Relaxed structures: SnGe

Films of SnGe with (0001) faces were cut to different thicknesses. Hydrogen caps every broken bond. Indices refer to the conventional cell of the ordered crystal (R-3m). On the cubic axes of the simpler crystal in which Ge and Sn aren't told apart, (0001) is of the type {111}. The in-plane lattice was held at the bulk's, and all atoms relaxed.

The (0001) surface of SnGe (R-3m), 14.3 Å film, hydrogen-capped, relaxed in PBE (GPAW):
10
Lattice="4.3904 0 0 -2.1952 3.8022 0 0 0 27.9602" pbc="T T F"
H 0 2.535 6.57
Sn 0 2.535 8.312
Ge 2.195 1.267 9.161
Ge 2.195 1.267 11.65
Sn 0 0 12.546
Sn 0 0 15.414
Ge 0 2.535 16.31
Ge 0 2.535 18.799
Sn 2.195 1.267 19.648
H 2.195 1.267 21.39
